Relaxed structures: WCoGe

Films of WCoGe with (10-10) faces were cut to different thicknesses. Each has the bulk's composition, and bare surfaces. Indices refer to the conventional cell of the ordered crystal (P-62m). The in-plane lattice was held at the bulk's, and all atoms relaxed.

WCoGe (P-62m), spin-polarized, relaxed in r2SCAN:
{"group": "P-62m", "cell": {"a": 6.023, "c": 3.823}, "sites": [["Co", "3g", 0, 0.2425, 0.5], ["Ge", "1a", 0, 0, 0], ["Ge", "2d", "1/3", "2/3", 0.5], ["W", "3f", 0, 0.5716, 0]]}

The (10-10) surface of WCoGe (P-62m), 5.2 Å film, spin-polarized, relaxed in r2SCAN:
9
Lattice="6.0226 0 0 0 3.8225 0 0 0 17.4109" pbc="T T F"
Ge 5.936 1.911 6.676
W 1.627 0 6.841
Co 3.604 1.911 7.25
Ge 3.309 0 8.705
W 5.925 0 8.705
Co 1.557 1.911 8.705
Co 3.604 1.911 10.161
W 1.627 0 10.57
Ge 5.936 1.911 10.735

The (10-10) surface of WCoGe (P-62m), 5.2 Å film, spin-polarized, relaxed in PBEsol:
9
Lattice="5.9859 0 0 0 3.8058 0 0 0 17.4109" pbc="T T F"
Ge 5.84 1.903 6.706
W 1.69 0 6.882
Co 3.551 1.903 7.35
Ge 3.372 0 8.705
W 5.882 0 8.705
Co 1.506 1.903 8.705
Co 3.551 1.903 10.061
W 1.69 0 10.529
Ge 5.84 1.903 10.705

The (10-10) surface of WCoGe (P-62m), 10.4 Å film, spin-polarized, relaxed in r2SCAN (doubtful):
18
Lattice="6.0226 0 0 0 3.8225 0 0 0 22.5951" pbc="T T F"
Ge 0.092 1.911 6.33
W 1.795 0 6.794
Co 4.303 1.911 7.975
W 5.863 0 8.214
Co 1.647 1.911 8.534
Ge 3.139 0 8.96
Ge 5.638 1.911 10.089
Co 3.363 1.911 10.34
W 1.262 0 10.876
W 4.273 0 11.719
Co 0.352 1.911 12.255
Ge 2.627 1.911 12.506
Ge 0.128 0 13.635
Co 4.658 1.911 14.061
W 2.852 0 14.382
Co 1.291 1.911 14.62
W 4.806 0 15.801
Ge 3.103 1.911 16.265

The (10-10) surface of WCoGe (P-62m), 10.4 Å film, spin-polarized, relaxed in PBEsol:
18
Lattice="5.9859 0 0 0 3.8058 0 0 0 22.5951" pbc="T T F"
Ge 0.127 1.903 6.376
W 1.85 0 6.861
Co 4.243 1.903 7.991
W 5.84 0 8.238
Co 1.644 1.903 8.518
Ge 3.167 0 9.012
Ge 5.564 1.903 10.076
Co 3.26 1.903 10.339
W 1.242 0 10.844
W 4.235 0 11.751
Co 0.267 1.903 12.256
Ge 2.571 1.903 12.519
Ge 0.174 0 13.583
Co 4.637 1.903 14.077
W 2.847 0 14.357
Co 1.25 1.903 14.604
W 4.843 0 15.734
Ge 3.12 1.903 16.219

The (10-10) surface of WCoGe (P-62m), 15.6 Å film, spin-polarized, relaxed in r2SCAN:
27
Lattice="6.0226 0 0 0 3.8225 0 0 0 27.7792" pbc="T T F"
Ge 5.936 1.911 6.531
W 1.62 0 6.834
Co 3.722 1.911 7.354
W 5.75 0 8.478
Co 1.558 1.911 8.607
Ge 3.171 0 8.807
Co 3.734 1.911 10.007
Ge 5.997 1.911 10.352
W 1.685 0 10.899
W 4.724 0 11.668
Ge 2.986 1.911 12.158
Co 0.706 1.911 12.605
Ge 0.006 0 13.89
W 2.596 0 13.89
Co 4.554 1.911 13.89
Co 0.706 1.911 15.174
Ge 2.986 1.911 15.621
W 4.724 0 16.111
W 1.685 0 16.88
Ge 5.997 1.911 17.427
Co 3.734 1.911 17.772
Ge 3.171 0 18.972
Co 1.558 1.911 19.172
W 5.75 0 19.301
Co 3.722 1.911 20.425
W 1.62 0 20.945
Ge 5.936 1.911 21.248

The (10-10) surface of WCoGe (P-62m), 15.6 Å film, spin-polarized, relaxed in PBEsol:
27
Lattice="5.9859 0 0 0 3.8058 0 0 0 27.7792" pbc="T T F"
Ge 5.847 1.903 6.546
W 1.584 0 6.881
Co 3.763 1.903 7.524
W 5.695 0 8.484
Co 1.552 1.903 8.628
Ge 3.137 0 8.815
Co 3.708 1.903 10.031
Ge 5.981 1.903 10.361
W 1.709 0 10.928
W 4.709 0 11.687
Ge 2.973 1.903 12.189
Co 0.704 1.903 12.6
Ge 0.001 0 13.89
W 2.544 0 13.89
Co 4.522 1.903 13.89
Co 0.704 1.903 15.18
Ge 2.973 1.903 15.59
W 4.709 0 16.092
W 1.709 0 16.851
Ge 5.981 1.903 17.418
Co 3.708 1.903 17.748
Ge 3.137 0 18.964
Co 1.552 1.903 19.152
W 5.695 0 19.295
Co 3.763 1.903 20.255
W 1.584 0 20.898
Ge 5.847 1.903 21.234

The (10-10) surface of WCoGe (P-62m), 20.7 Å film, spin-polarized, relaxed in r2SCAN:
36
Lattice="6.0226 0 0 0 3.8225 0 0 0 32.9633" pbc="T T F"
Ge 5.938 1.911 6.514
W 1.623 0 6.819
Co 3.724 1.911 7.34
W 5.751 0 8.46
Co 1.56 1.911 8.59
Ge 3.17 0 8.795
Co 3.734 1.911 9.993
Ge 5.997 1.911 10.334
W 1.684 0 10.886
W 4.728 0 11.654
Ge 2.99 1.911 12.147
Co 0.707 1.911 12.587
Ge 0.005 0 13.877
W 2.588 0 13.878
Co 4.558 1.911 13.876
Co 0.726 1.911 15.138
Ge 3.004 1.911 15.617
W 4.728 0 16.1
W 1.717 0 16.863
Ge 6.015 1.911 17.346
Co 3.737 1.911 17.825
Ge 3.016 0 19.086
W 5.599 0 19.086
Co 1.547 1.911 19.087
Co 3.718 1.911 20.376
Ge 6.001 1.911 20.817
W 1.717 0 21.309
W 4.695 0 22.078
Ge 2.986 1.911 22.629
Co 0.723 1.911 22.97
Ge 0.159 0 24.169
Co 4.571 1.911 24.373
W 2.739 0 24.503
Co 0.712 1.911 25.624
W 4.634 0 26.144
Ge 2.926 1.911 26.449

The (10-10) surface of WCoGe (P-62m), 20.7 Å film, spin-polarized, relaxed in PBEsol:
36
Lattice="5.9859 0 0 0 3.8058 0 0 0 32.9633" pbc="T T F"
Ge 5.852 1.903 6.542
W 1.591 0 6.884
Co 3.772 1.903 7.529
W 5.695 0 8.479
Co 1.557 1.903 8.624
Ge 3.139 0 8.822
Co 3.71 1.903 10.034
Ge 5.983 1.903 10.356
W 1.708 0 10.936
W 4.709 0 11.69
Ge 2.973 1.903 12.192
Co 0.702 1.903 12.592
W 2.543 0 13.886
Ge 5.984 0 13.893
Co 4.515 1.903 13.896
Co 0.727 1.903 15.154
Ge 2.985 1.903 15.623
W 4.705 0 16.094
W 1.712 0 16.869
Ge 5.978 1.903 17.341
Co 3.72 1.903 17.809
Ge 2.991 0 19.07
W 5.536 0 19.078
Co 1.522 1.903 19.068
Co 3.695 1.903 20.371
Ge 5.966 1.903 20.771
W 1.716 0 21.273
W 4.701 0 22.027
Ge 2.99 1.903 22.607
Co 0.717 1.903 22.929
Ge 0.146 0 24.141
Co 4.55 1.903 24.339
W 2.702 0 24.484
Co 0.779 1.903 25.434
W 4.584 0 26.079
Ge 2.859 1.903 26.421
